Relaxed structures: Cs8LiNi11S16

A second Li atom was put on Ni sites at different distances from the first, in Li-doped Cs2Ni3S4. All runs used one cell of 36 atoms, in which the atoms and the lattice relaxed.

Cs8LiNi11S16 (Amm2), spin-polarized, relaxed in r2SCAN:
{"group": "Amm2", "cell": {"a": 30.686, "b": 5.827, "c": 10.224}, "sites": [["Cs", "4c", 0.0847, 0, 0.3402], ["Cs", "4c", 0.1711, 0, 0.6625], ["Cs", "4c", 0.3314, 0, 0.6632], ["Cs", "4c", 0.4203, 0, 0.3338], ["Li", "2a", 0, 0, 0.8404], ["Ni", "2b", 0.5, 0, 0.8342], ["Ni", "4c", 0.2518, 0, 0.1626], ["Ni", "4d", 0, 0.2492, 0.5897], ["Ni", "4e", 0.5, 0.2497, 0.0837], ["Ni", "8f", 0.2518, 0.2496, 0.913], ["S", "4c", 0.0486, 0, 0.0254], ["S", "4c", 0.049, 0, 0.6563], ["S", "4c", 0.2056, 0, 0.3288], ["S", "4c", 0.2058, 0, 0.9969], ["S", "4c", 0.2979, 0, 0.9971], ["S", "4c", 0.2981, 0, 0.3287], ["S", "4c", 0.4538, 0, 0.6681], ["S", "4c", 0.4539, 0, 0.9998]]}

Cs8LiNi11S16 (Amm2), spin-polarized, relaxed in PBEsol:
{"group": "Amm2", "cell": {"a": 30.116, "b": 5.756, "c": 10.123}, "sites": [["Cs", "4c", 0.0831, 0, 0.3428], ["Cs", "4c", 0.1721, 0, 0.6601], ["Cs", "4c", 0.3298, 0, 0.6607], ["Cs", "4c", 0.4217, 0, 0.3359], ["Li", "2a", 0, 0, 0.8432], ["Ni", "2b", 0.5, 0, 0.8364], ["Ni", "4c", 0.2517, 0, 0.1601], ["Ni", "4d", 0, 0.2493, 0.5928], ["Ni", "4e", 0.5, 0.2498, 0.0861], ["Ni", "8f", 0.2517, 0.2498, 0.9104], ["S", "4c", 0.0493, 0, 0.028], ["S", "4c", 0.0497, 0, 0.6594], ["S", "4c", 0.205, 0, 0.3261], ["S", "4c", 0.2052, 0, 0.9945], ["S", "4c", 0.2983, 0, 0.9947], ["S", "4c", 0.2985, 0, 0.326], ["S", "4c", 0.4532, 0, 0.6705], ["S", "4c", 0.4535, 0, 0.0019]]}

Cs4LiNi5S8 (Pm), close pair, spin-polarized, relaxed in r2SCAN:
{"group": "Pm", "cell": {"a": 5.851, "b": 30.735, "c": 5.852, "beta": 119.14}, "sites": [["Cs", "2c", 0.302, 0.4134, 0.6924], ["Cs", "2c", 0.3369, 0.0794, 0.6689], ["Cs", "2c", 0.6807, 0.3293, 0.3183], ["Cs", "2c", 0.6818, 0.1688, 0.3188], ["Li", "1b", 0.3008, 0.5, 0.1953], ["Li", "1b", 0.799, 0.5, 0.6928], ["Ni", "1a", 0.3362, 0, 0.1694], ["Ni", "1a", 0.8367, 0, 0.1693], ["Ni", "1a", 0.8369, 0, 0.6699], ["Ni", "1b", 0.7986, 0.5, 0.1952], ["Ni", "2c", 0.1817, 0.248, 0.3175], ["Ni", "2c", 0.1818, 0.248, 0.8184], ["Ni", "2c", 0.6825, 0.248, 0.8184], ["S", "2c", 0.0043, 0.0459, 0.0017], ["S", "2c", 0.0142, 0.2021, 0.9859], ["S", "2c", 0.0144, 0.294, 0.9857], ["S", "2c", 0.3496, 0.294, 0.6503], ["S", "2c", 0.3499, 0.2018, 0.6504], ["S", "2c", 0.6491, 0.4483, 0.3452], ["S", "2c", 0.6689, 0.0461, 0.3372], ["S", "2c", 0.9481, 0.4489, 0.0451]]}

Cs4LiNi5S8 (Pm), close pair, spin-polarized, relaxed in PBEsol:
{"group": "Pm", "cell": {"a": 5.784, "b": 30.199, "c": 5.785, "beta": 119.16}, "sites": [["Cs", "2c", 0.3043, 0.0855, 0.6953], ["Cs", "2c", 0.3388, 0.4219, 0.6647], ["Cs", "2c", 0.6793, 0.1716, 0.3192], ["Cs", "2c", 0.6795, 0.33, 0.3191], ["Li", "1a", 0.3035, 0, 0.1977], ["Li", "1a", 0.8016, 0, 0.6962], ["Ni", "1a", 0.801, 0, 0.1987], ["Ni", "1b", 0.3385, 0.5, 0.1649], ["Ni", "1b", 0.8388, 0.5, 0.6653], ["Ni", "1b", 0.8389, 0.5, 0.165], ["Ni", "2c", 0.1793, 0.2524, 0.8188], ["Ni", "2c", 0.1794, 0.2523, 0.3183], ["Ni", "2c", 0.6799, 0.2523, 0.8189], ["S", "2c", 0.0065, 0.4537, 0.9973], ["S", "2c", 0.0117, 0.2987, 0.9865], ["S", "2c", 0.012, 0.206, 0.9863], ["S", "2c", 0.3472, 0.2059, 0.6511], ["S", "2c", 0.3474, 0.299, 0.6508], ["S", "2c", 0.6519, 0.0527, 0.3479], ["S", "2c", 0.671, 0.4534, 0.3328], ["S", "2c", 0.9506, 0.052, 0.0491]]}

Cs4LiNi5S8 (P1), middle pair, spin-polarized, relaxed in r2SCAN:
36
Lattice="5.8624 -0.0405 -0.0014 -2.9669 5.1409 -0.0008 -0.0069 -0.0093 30.7147" pbc="T T T"
Cs 0.035 3.496 1.21
S 0.044 0.279 2.299
S 2.982 1.59 2.288
Ni 1.514 0.925 3.786
Ni 4.444 0.904 3.786
Li 2.962 3.482 3.788
S 0.045 0.278 5.28
S 2.982 1.583 5.279
Cs 0.026 3.492 6.4
Cs 2.812 1.661 8.949
S 5.588 0.038 10.073
S 0.025 3.284 10.072
Ni -0.119 1.678 11.566
Ni 1.33 4.229 11.564
Li -1.606 4.253 11.562
S 5.594 0.037 13.054
S 0.023 3.288 13.062
Cs 2.818 1.662 14.14
Cs 0.039 3.402 16.794
S 2.993 1.683 17.836
S -2.909 5.126 17.838
Ni 1.523 0.833 19.249
Ni 4.459 0.813 19.249
Ni 2.973 3.388 19.249
S 2.994 1.683 20.665
S -2.909 5.127 20.66
Cs 0.041 3.404 21.671
Cs 2.895 1.619 24.403
S -0.057 3.339 25.41
S 2.879 5.036 25.413
Ni -0.037 1.634 26.827
Ni -1.522 4.209 26.825
Ni 1.414 4.189 26.825
S -0.056 3.34 28.239
S 2.88 5.035 28.235
Cs 2.895 1.62 29.281

Cs4LiNi5S8 (P1), middle pair, spin-polarized, relaxed in PBEsol:
36
Lattice="5.7896 -0.0483 -0.0017 -2.9373 5.0891 -0.0005 -0.0086 -0.0084 30.2179" pbc="T T T"
Cs 0.046 3.466 1.23
S 0.062 0.281 2.239
S 2.965 1.583 2.224
Ni 1.52 0.92 3.718
Ni 4.402 0.896 3.718
Li 2.939 3.448 3.723
S 0.064 0.289 5.2
S 2.964 1.578 5.211
Cs 0.041 3.467 6.261
Cs 2.752 1.642 8.847
S 5.495 0.036 9.908
S -0.009 3.256 9.897
Ni -0.14 1.67 11.39
Li -1.614 4.215 11.385
Ni 1.283 4.182 11.39
S 5.502 0.036 12.87
S -0.012 3.259 12.883
Cs 2.754 1.643 13.876
Cs 0.042 3.361 16.548
S 2.964 1.657 17.531
S -2.874 5.068 17.537
Ni 1.512 0.818 18.935
Ni 4.41 0.793 18.934
Ni 2.94 3.341 18.935
S 2.965 1.657 20.341
S -2.874 5.07 20.334
Cs 0.044 3.363 21.278
Cs 2.85 1.587 24.045
S -0.071 3.291 24.983
S 2.831 4.968 24.989
Ni -0.047 1.608 26.39
Ni 1.382 4.131 26.388
Ni -1.516 4.155 26.389
S -0.071 3.293 27.793
S 2.832 4.968 27.787
Cs 2.851 1.587 28.776

Cs4LiNi5S8 (Cm), far pair, spin-polarized, relaxed in r2SCAN:
{"group": "Cm", "cell": {"a": 10.331, "b": 5.809, "c": 30.739, "beta": 90.05}, "sites": [["Cs", "2a", 0.1559, 0.5, 0.9583], ["Cs", "2a", 0.156, 0.5, 0.7898], ["Cs", "2a", 0.1599, 0.5, 0.2966], ["Cs", "2a", 0.1602, 0.5, 0.4555], ["Cs", "2a", 0.3391, 0, 0.5444], ["Cs", "2a", 0.3394, 0, 0.7034], ["Cs", "2a", 0.3447, 0, 0.0418], ["Cs", "2a", 0.3448, 0, 0.2103], ["Li", "2a", 0.1554, 0, 0.8737], ["Li", "2a", 0.3454, 0.5, 0.1263], ["Ni", "2a", 0.1593, 0, 0.3766], ["Ni", "2a", 0.3399, 0.5, 0.6234], ["Ni", "4b", 0.0894, 0.2496, 0.6233], ["Ni", "4b", 0.0942, 0.2509, 0.1264], ["Ni", "4b", 0.4066, 0.249, 0.8736], ["Ni", "4b", 0.4098, 0.2504, 0.3766], ["S", "2a", 0.0045, 0, 0.5775], ["S", "2a", 0.0048, 0, 0.6692], ["S", "2a", 0.0299, 0, 0.0778], ["S", "2a", 0.0299, 0, 0.1749], ["S", "2a", 0.161, 0.5, 0.0777], ["S", "2a", 0.1616, 0.5, 0.1754], ["S", "2a", 0.1744, 0.5, 0.5773], ["S", "2a", 0.1746, 0.5, 0.6694], ["S", "2a", 0.3246, 0, 0.3306], ["S", "2a", 0.3248, 0, 0.4226], ["S", "2a", 0.3393, 0, 0.8247], ["S", "2a", 0.3396, 0, 0.9224], ["S", "2a", 0.4708, 0.5, 0.9223], ["S", "2a", 0.4709, 0.5, 0.8252], ["S", "2a", 0.4944, 0.5, 0.3307], ["S", "2a", 0.4947, 0.5, 0.4225]]}

Cs4LiNi5S8 (Cm), far pair, spin-polarized, relaxed in PBEsol:
{"group": "Cm", "cell": {"a": 10.223, "b": 5.734, "c": 30.23, "beta": 90.11}, "sites": [["Cs", "2a", 0.1525, 0.5, 0.7912], ["Cs", "2a", 0.153, 0.5, 0.9569], ["Cs", "2a", 0.1595, 0.5, 0.2975], ["Cs", "2a", 0.1604, 0.5, 0.4542], ["Cs", "2a", 0.3403, 0, 0.5458], ["Cs", "2a", 0.341, 0, 0.7025], ["Cs", "2a", 0.3464, 0, 0.0431], ["Cs", "2a", 0.347, 0, 0.2088], ["Li", "2a", 0.1521, 0, 0.8734], ["Li", "2a", 0.3473, 0.5, 0.1265], ["Ni", "2a", 0.1594, 0, 0.3765], ["Ni", "2a", 0.3412, 0.5, 0.6235], ["Ni", "4b", 0.0909, 0.2498, 0.6235], ["Ni", "4b", 0.0964, 0.2513, 0.1267], ["Ni", "4b", 0.4029, 0.249, 0.8732], ["Ni", "4b", 0.4097, 0.2502, 0.3765], ["S", "2a", 0.0056, 0, 0.5773], ["S", "2a", 0.0062, 0, 0.6698], ["S", "2a", 0.0318, 0, 0.1758], ["S", "2a", 0.0319, 0, 0.0776], ["S", "2a", 0.1632, 0.5, 0.0772], ["S", "2a", 0.1641, 0.5, 0.1763], ["S", "2a", 0.1759, 0.5, 0.577], ["S", "2a", 0.1764, 0.5, 0.67], ["S", "2a", 0.3242, 0, 0.3301], ["S", "2a", 0.3247, 0, 0.423], ["S", "2a", 0.3353, 0, 0.8237], ["S", "2a", 0.3362, 0, 0.9228], ["S", "2a", 0.4675, 0.5, 0.9224], ["S", "2a", 0.4678, 0.5, 0.8241], ["S", "2a", 0.4944, 0.5, 0.3303], ["S", "2a", 0.495, 0.5, 0.4228]]}

Cs2Ni3S4 (Amm2), relaxed in r2SCAN:
{"group": "Amm2", "cell": {"a": 30.557, "b": 5.845, "c": 10.129}, "sites": [["Cs", "4c", 0.0803, 0, 0.3356], ["Cs", "4c", 0.1693, 0, 0.6655], ["Cs", "4c", 0.3301, 0, 0.6653], ["Cs", "4c", 0.4196, 0, 0.3334], ["Ni", "2a", 0, 0, 0.8361], ["Ni", "2b", 0.5, 0, 0.8336], ["Ni", "4c", 0.2496, 0, 0.1651], ["Ni", "4d", 0, 0.2496, 0.0858], ["Ni", "4e", 0.5, 0.2497, 0.0833], ["Ni", "8f", 0.2496, 0.2497, 0.9155], ["S", "4c", 0.0464, 0, 0.0025], ["S", "4c", 0.0465, 0, 0.6692], ["S", "4c", 0.2031, 0, 0.332], ["S", "4c", 0.2032, 0, 0.9987], ["S", "4c", 0.296, 0, 0.9987], ["S", "4c", 0.2962, 0, 0.332], ["S", "4c", 0.4534, 0, 0.6668], ["S", "4c", 0.4537, 0, 0.0001]]}

Cs2Ni3S4 (Amm2), relaxed in PBEsol:
{"group": "Amm2", "cell": {"a": 30.013, "b": 5.784, "c": 10.022}, "sites": [["Cs", "4c", 0.0789, 0, 0.3362], ["Cs", "4c", 0.1713, 0, 0.6649], ["Cs", "4c", 0.3292, 0, 0.6648], ["Cs", "4c", 0.4211, 0, 0.3341], ["Ni", "2a", 0, 0, 0.8366], ["Ni", "2b", 0.5, 0, 0.8344], ["Ni", "4c", 0.2503, 0, 0.1645], ["Ni", "4d", 0, 0.2499, 0.0864], ["Ni", "4e", 0.5, 0.2498, 0.0842], ["Ni", "8f", 0.2503, 0.2498, 0.9147], ["S", "4c", 0.0468, 0, 0.0031], ["S", "4c", 0.0471, 0, 0.6698], ["S", "4c", 0.2032, 0, 0.3313], ["S", "4c", 0.2035, 0, 0.998], ["S", "4c", 0.2971, 0, 0.998], ["S", "4c", 0.2974, 0, 0.3313], ["S", "4c", 0.4529, 0, 0.6676], ["S", "4c", 0.4532, 0, 0.0009]]}
